Crystal record: Zr2InB (R-3m)

Zr2InB was built from Zr2GaC (R-3m) by replacing C by B, then replacing Ga by In.

How was it computed?
Our DFT code relaxed the cell in r2SCAN, with our DFT code's soft PAW datasets, plane waves to 500 eV, Gaussian smearing of 0.1 eV. That geometry also served for the hybrid HSE06 (our DFT code). A copy was also relaxed with PBEsol (GPAW) and PBEsol+SOC (our DFT code).

Computing times, on virtual CPUs of a shared AMD EPYC server
Method | k-points | One run
r2SCAN (our DFT code) | 12×12×12 | 35 s on 1 CPU
r2SCAN (GPAW) | 12×12×12 | not given
PBEsol (GPAW) | 12×12×12 | not given
PBEsol+SOC (our DFT code) | 12×12×12 | 82 s on 1 CPU
r2SCAN+rVV10 (our DFT code) | 12×12×12 | 24 s on 1 CPU
TASK (VASP) | 12×12×12 | not given
HISS (our DFT code) | 10×10×10 | 32 s on 6 CPUs
HSE06 (our DFT code) | 10×10×10 | 30 s on 6 CPUs
One run is the wall time to compute the 4-atom cell from scratch, at fixed geometry with those k-points, plus any analysis of its bands, orbitals and charges, which differs between methods.

The Fermi velocity is from interpolated bands, which at times puts it 10 to 20% too low. HSE06 tends to make a metal's bands too wide and its moments too large, so a GGA is often nearer to measurement. The density of states is a broadened average over interpolated bands, and can be 20% or more from the value at the Fermi level itself.

Where are the atoms?
The crystal is trigonal (R-3m). Its primitive cell in extended XYZ format, in Å:
4
Lattice="0.8438 -2.8685 -1.7263 -0.8438 2.8685 -1.7263 7.0241 3.1051 1.7263" pbc="T T T"
B 3.09 2.987 0
In 0 0 0
Zr 4.9 1.441 0
Zr 2.124 1.664 -1.726

What does the calculation predict?
Property | r2SCAN | HSE06 | PBEsol | PBEsol+SOC
Formation energy (eV/atom) | −0.535 | n/a | −0.481 | −0.475
Volume per atom (Å³) | 19.65 | n/a | 18.93 | 19.02
Density of states at E_F (states/eV per atom) | 0.53 | 0.43 | 0.60 | 0.60
Mean Fermi velocity (10⁵ m/s) | 4.6 | 5.7 | 4.1 | 4.0

It has no band gap in r2SCAN. It has none in HISS or HSE06 either.

What is known of its stability?
At 0 K, the machine-learned potential MACE-MPA-0 finds no imaginary vibration in a supercell of 64 atoms.